Relaxed structures: Na3Sb

Biaxial strain was applied to Na3Sb in the (0001) plane. Positive strain is tensile. The atoms and the rest of the lattice relaxed, so that the only stress is the imposed one.

Na3Sb (P63/mmc), relaxed in rSCAN (GPAW):
{"group": "P6_3/mmc", "cell": {"a": 5.345, "c": 9.514}, "sites": [["Na", "2b", 0, 0, 0.25], ["Na", "4f", "1/3", "2/3", 0.583], ["Sb", "2c", "1/3", "2/3", 0.25]]}

Na3Sb (P63/mmc), -2% biaxial strain in the (0001) plane, relaxed in r2SCAN (VASP) (doubtful):
{"group": "P6_3/mmc", "cell": {"a": 5.213, "c": 9.491}, "sites": [["Na", "2b", 0, 0, 0.25], ["Na", "4f", "1/3", "2/3", 0.5831], ["Sb", "2c", "1/3", "2/3", 0.25]]}

Na3Sb (P63/mmc), -2% biaxial strain in the (0001) plane, relaxed in PBEsol (VASP):
{"group": "P6_3/mmc", "cell": {"a": 5.198, "c": 9.471}, "sites": [["Na", "2b", 0, 0, 0.25], ["Na", "4f", "1/3", "2/3", 0.5831], ["Sb", "2c", "1/3", "2/3", 0.25]]}

Na3Sb (P63/mmc), -2% biaxial strain in the (0001) plane, relaxed in LDA (Quantum ESPRESSO):
{"group": "P6_3/mmc", "cell": {"a": 5.11, "c": 9.303}, "sites": [["Na", "2b", 0, 0, 0.25], ["Na", "4f", "1/3", "2/3", 0.5835], ["Sb", "2c", "1/3", "2/3", 0.25]]}

Na3Sb (P63/mmc), -2% biaxial strain in the (0001) plane, relaxed in rSCAN (GPAW):
{"group": "P6_3/mmc", "cell": {"a": 5.238, "c": 9.547}, "sites": [["Na", "2b", 0, 0, 0.25], ["Na", "4f", "1/3", "2/3", 0.5836], ["Sb", "2c", "1/3", "2/3", 0.25]]}

Na3Sb (P63/mmc), -1% biaxial strain in the (0001) plane, relaxed in r2SCAN (VASP):
{"group": "P6_3/mmc", "cell": {"a": 5.266, "c": 9.483}, "sites": [["Na", "2b", 0, 0, 0.25], ["Na", "4f", "1/3", "2/3", 0.5826], ["Sb", "2c", "1/3", "2/3", 0.25]]}

Na3Sb (P63/mmc), -1% biaxial strain in the (0001) plane, relaxed in PBEsol (VASP):
{"group": "P6_3/mmc", "cell": {"a": 5.251, "c": 9.449}, "sites": [["Na", "2b", 0, 0, 0.25], ["Na", "4f", "1/3", "2/3", 0.583], ["Sb", "2c", "1/3", "2/3", 0.25]]}

Na3Sb (P63/mmc), -1% biaxial strain in the (0001) plane, relaxed in LDA (Quantum ESPRESSO):
{"group": "P6_3/mmc", "cell": {"a": 5.162, "c": 9.283}, "sites": [["Na", "2b", 0, 0, 0.25], ["Na", "4f", "1/3", "2/3", 0.5834], ["Sb", "2c", "1/3", "2/3", 0.25]]}

Na3Sb (P63/mmc), -1% biaxial strain in the (0001) plane, relaxed in rSCAN (GPAW):
{"group": "P6_3/mmc", "cell": {"a": 5.292, "c": 9.529}, "sites": [["Na", "2b", 0, 0, 0.25], ["Na", "4f", "1/3", "2/3", 0.5833], ["Sb", "2c", "1/3", "2/3", 0.25]]}

Na3Sb (P63/mmc), +1% biaxial strain in the (0001) plane, relaxed in r2SCAN (VASP):
{"group": "P6_3/mmc", "cell": {"a": 5.373, "c": 9.463}, "sites": [["Na", "2b", 0, 0, 0.25], ["Na", "4f", "1/3", "2/3", 0.5827], ["Sb", "2c", "1/3", "2/3", 0.25]]}

Na3Sb (P63/mmc), +1% biaxial strain in the (0001) plane, relaxed in PBEsol (VASP):
{"group": "P6_3/mmc", "cell": {"a": 5.357, "c": 9.413}, "sites": [["Na", "2b", 0, 0, 0.25], ["Na", "4f", "1/3", "2/3", 0.5824], ["Sb", "2c", "1/3", "2/3", 0.25]]}

Na3Sb (P63/mmc), +1% biaxial strain in the (0001) plane, relaxed in LDA (Quantum ESPRESSO):
{"group": "P6_3/mmc", "cell": {"a": 5.267, "c": 9.247}, "sites": [["Na", "2b", 0, 0, 0.25], ["Na", "4f", "1/3", "2/3", 0.5828], ["Sb", "2c", "1/3", "2/3", 0.25]]}

Na3Sb (P63/mmc), +1% biaxial strain in the (0001) plane, relaxed in rSCAN (GPAW):
{"group": "P6_3/mmc", "cell": {"a": 5.399, "c": 9.499}, "sites": [["Na", "2b", 0, 0, 0.25], ["Na", "4f", "1/3", "2/3", 0.5827], ["Sb", "2c", "1/3", "2/3", 0.25]]}

Na3Sb (P63/mmc), +2% biaxial strain in the (0001) plane, relaxed in r2SCAN (VASP):
{"group": "P6_3/mmc", "cell": {"a": 5.426, "c": 9.449}, "sites": [["Na", "2b", 0, 0, 0.25], ["Na", "4f", "1/3", "2/3", 0.5827], ["Sb", "2c", "1/3", "2/3", 0.25]]}

Na3Sb (P63/mmc), +2% biaxial strain in the (0001) plane, relaxed in PBEsol (VASP):
{"group": "P6_3/mmc", "cell": {"a": 5.41, "c": 9.398}, "sites": [["Na", "2b", 0, 0, 0.25], ["Na", "4f", "1/3", "2/3", 0.5821], ["Sb", "2c", "1/3", "2/3", 0.25]]}

Na3Sb (P63/mmc), +2% biaxial strain in the (0001) plane, relaxed in LDA (Quantum ESPRESSO):
{"group": "P6_3/mmc", "cell": {"a": 5.319, "c": 9.231}, "sites": [["Na", "2b", 0, 0, 0.25], ["Na", "4f", "1/3", "2/3", 0.5827], ["Sb", "2c", "1/3", "2/3", 0.25]]}

Na3Sb (P63/mmc), +2% biaxial strain in the (0001) plane, relaxed in rSCAN (GPAW):
{"group": "P6_3/mmc", "cell": {"a": 5.452, "c": 9.487}, "sites": [["Na", "2b", 0, 0, 0.25], ["Na", "4f", "1/3", "2/3", 0.5825], ["Sb", "2c", "1/3", "2/3", 0.25]]}

Na3Sb (P63/mmc), +2% biaxial strain in the (0001) plane, other dimensions held, relaxed in r2SCAN (VASP):
{"group": "P6_3/mmc", "cell": {"a": 5.426, "c": 9.478}, "sites": [["Na", "2b", 0, 0, 0.25], ["Na", "4f", "1/3", "2/3", 0.5827], ["Sb", "2c", "1/3", "2/3", 0.25]]}

Na3Sb (P63/mmc), +2% biaxial strain in the (0001) plane, other dimensions held, relaxed in PBEsol (VASP):
{"group": "P6_3/mmc", "cell": {"a": 5.41, "c": 9.43}, "sites": [["Na", "2b", 0, 0, 0.25], ["Na", "4f", "1/3", "2/3", 0.5821], ["Sb", "2c", "1/3", "2/3", 0.25]]}

Na3Sb (P63/mmc), +2% biaxial strain in the (0001) plane, other dimensions held, relaxed in LDA (Quantum ESPRESSO):
{"group": "P6_3/mmc", "cell": {"a": 5.319, "c": 9.264}, "sites": [["Na", "2b", 0, 0, 0.25], ["Na", "4f", "1/3", "2/3", 0.5826], ["Sb", "2c", "1/3", "2/3", 0.25]]}

Na3Sb (P63/mmc), +2% biaxial strain in the (0001) plane, other dimensions held, relaxed in rSCAN (GPAW):
{"group": "P6_3/mmc", "cell": {"a": 5.452, "c": 9.514}, "sites": [["Na", "2b", 0, 0, 0.25], ["Na", "4f", "1/3", "2/3", 0.5822], ["Sb", "2c", "1/3", "2/3", 0.25]]}
